Relaxed structures: NaBa3TaO6

In NaBa3TaO6, one Ta atom in 4 was replaced by Zr or Bi. All runs used one cell of 44 atoms, in which the atoms and the lattice relaxed.

NaBa3TaO6 (R-3c), relaxed in HSEsol:
{"group": "R-3c", "cell": {"a": 10.173, "c": 11.842}, "sites": [["Ba", "18e", 0, 0.3515, 0.75], ["Na", "6a", 0, 0, 0.25], ["O", "36f", 0.0204, 0.1692, 0.9023], ["Ta", "6b", 0, 0, 0]]}

Zr substituting for Ta in NaBa3TaO6 (R-3c), 1 in 4, spin-polarized, relaxed in r2SCAN:
{"group": "R-3", "cell": {"a": 10.327, "c": 23.959}, "sites": [["Ba", "18f", 0.0002, 0.6481, 0.8746], ["Ba", "18f", 0.0005, 0.3515, 0.6252], ["Na", "6c", 0, 0, 0.1251], ["Na", "6c", 0, 0, 0.3752], ["O", "18f", 0.0162, 0.1659, 0.5489], ["O", "18f", 0.0203, 0.8527, 0.2991], ["O", "18f", 0.0207, 0.8526, 0.7984], ["O", "18f", 0.0242, 0.1779, 0.0513], ["Ta", "3b", 0, 0, 0.5], ["Ta", "6c", 0, 0, 0.2502], ["Zr", "3a", 0, 0, 0]]}

Zr substituting for Ta in NaBa3TaO6 (R-3c), 1 in 4, spin-polarized, relaxed in PBEsol:
{"group": "R-3", "cell": {"a": 10.221, "c": 23.869}, "sites": [["Ba", "18f", 0.0001, 0.6479, 0.8747], ["Ba", "18f", 0.0006, 0.3521, 0.6252], ["Na", "6c", 0, 0, 0.1249], ["Na", "6c", 0, 0, 0.3751], ["O", "18f", 0.017, 0.1678, 0.5489], ["O", "18f", 0.021, 0.8515, 0.2991], ["O", "18f", 0.0216, 0.8514, 0.7985], ["O", "18f", 0.0248, 0.1795, 0.0511], ["Ta", "3b", 0, 0, 0.5], ["Ta", "6c", 0, 0, 0.2501], ["Zr", "3a", 0, 0, 0]]}

Zr substituting for Ta in NaBa3TaO6 (R-3c), 1 in 4, spin-polarized, relaxed in HSE06:
{"group": "R-3", "cell": {"a": 10.307, "c": 23.964}, "sites": [["Ba", "18f", 0.0002, 0.648, 0.8744], ["Ba", "18f", 0.0009, 0.6506, 0.375], ["Na", "6c", 0, 0, 0.1256], ["Na", "6c", 0, 0, 0.3753], ["O", "18f", 0.0167, 0.1664, 0.5486], ["O", "18f", 0.0213, 0.853, 0.2989], ["O", "18f", 0.0215, 0.853, 0.7982], ["O", "18f", 0.0248, 0.1777, 0.0509], ["Ta", "3b", 0, 0, 0.5], ["Ta", "6c", 0, 0, 0.2504], ["Zr", "3a", 0, 0, 0]]}

Zr substituting for Ta in NaBa3TaO6 (R-3c), 1 in 4, spin-polarized, relaxed in HSEsol:
{"group": "R-3", "cell": {"a": 10.203, "c": 23.751}, "sites": [["Ba", "18f", 0.0005, 0.6473, 0.8744], ["Ba", "18f", 0.0006, 0.6495, 0.3749], ["Na", "6c", 0, 0, 0.1255], ["Na", "6c", 0, 0, 0.3753], ["O", "18f", 0.0169, 0.1671, 0.5488], ["O", "18f", 0.0205, 0.8518, 0.2991], ["O", "18f", 0.0205, 0.8517, 0.7983], ["O", "18f", 0.0236, 0.1777, 0.0511], ["Ta", "3b", 0, 0, 0.5], ["Ta", "6c", 0, 0, 0.2504], ["Zr", "3a", 0, 0, 0]]}

Bi substituting for Ta in NaBa3TaO6 (R-3c), 1 in 4, relaxed in r2SCAN:
{"group": "R-3", "cell": {"a": 10.33, "c": 23.969}, "sites": [["Ba", "18f", 0.001, 0.6477, 0.8742], ["Ba", "18f", 0.0026, 0.6516, 0.3752], ["Bi", "3a", 0, 0, 0], ["Na", "6c", 0, 0, 0.1258], ["Na", "6c", 0, 0, 0.3753], ["O", "18f", 0.019, 0.1674, 0.5488], ["O", "18f", 0.0202, 0.8522, 0.7983], ["O", "18f", 0.0203, 0.176, 0.0521], ["O", "18f", 0.0219, 0.8533, 0.2992], ["Ta", "3b", 0, 0, 0.5], ["Ta", "6c", 0, 0, 0.2504]]}

Bi substituting for Ta in NaBa3TaO6 (R-3c), 1 in 4, relaxed in PBEsol:
{"group": "R-3", "cell": {"a": 10.231, "c": 23.888}, "sites": [["Ba", "18f", 0.001, 0.6475, 0.8742], ["Ba", "18f", 0.0028, 0.6515, 0.3752], ["Bi", "3a", 0, 0, 0], ["Na", "6c", 0, 0, 0.1259], ["Na", "6c", 0, 0, 0.3753], ["O", "18f", 0.0197, 0.1693, 0.5488], ["O", "18f", 0.0205, 0.1781, 0.0523], ["O", "18f", 0.021, 0.851, 0.7983], ["O", "18f", 0.023, 0.8524, 0.2992], ["Ta", "3b", 0, 0, 0.5], ["Ta", "6c", 0, 0, 0.2504]]}

Bi substituting for Ta in NaBa3TaO6 (R-3c), 1 in 4, relaxed in HSE06:
{"group": "R-3", "cell": {"a": 10.304, "c": 23.979}, "sites": [["Ba", "18f", 0.0008, 0.6485, 0.8743], ["Ba", "18f", 0.0025, 0.652, 0.3752], ["Bi", "3a", 0, 0, 0], ["Na", "6c", 0, 0, 0.1257], ["Na", "6c", 0, 0, 0.3752], ["O", "18f", 0.0195, 0.1678, 0.5486], ["O", "18f", 0.0212, 0.1758, 0.0515], ["O", "18f", 0.0213, 0.8526, 0.7981], ["O", "18f", 0.0229, 0.8537, 0.2989], ["Ta", "3b", 0, 0, 0.5], ["Ta", "6c", 0, 0, 0.2504]]}

Bi substituting for Ta in NaBa3TaO6 (R-3c), 1 in 4, relaxed in HSEsol:
{"group": "R-3", "cell": {"a": 10.202, "c": 23.762}, "sites": [["Ba", "18f", 0.0008, 0.6478, 0.8743], ["Ba", "18f", 0.0023, 0.6511, 0.3752], ["Bi", "3a", 0, 0, 0], ["Na", "6c", 0, 0, 0.1257], ["Na", "6c", 0, 0, 0.3752], ["O", "18f", 0.0192, 0.1683, 0.5487], ["O", "18f", 0.0202, 0.1757, 0.0517], ["O", "18f", 0.0204, 0.8515, 0.7983], ["O", "18f", 0.022, 0.8525, 0.299], ["Ta", "3b", 0, 0, 0.5], ["Ta", "6c", 0, 0, 0.2503]]}
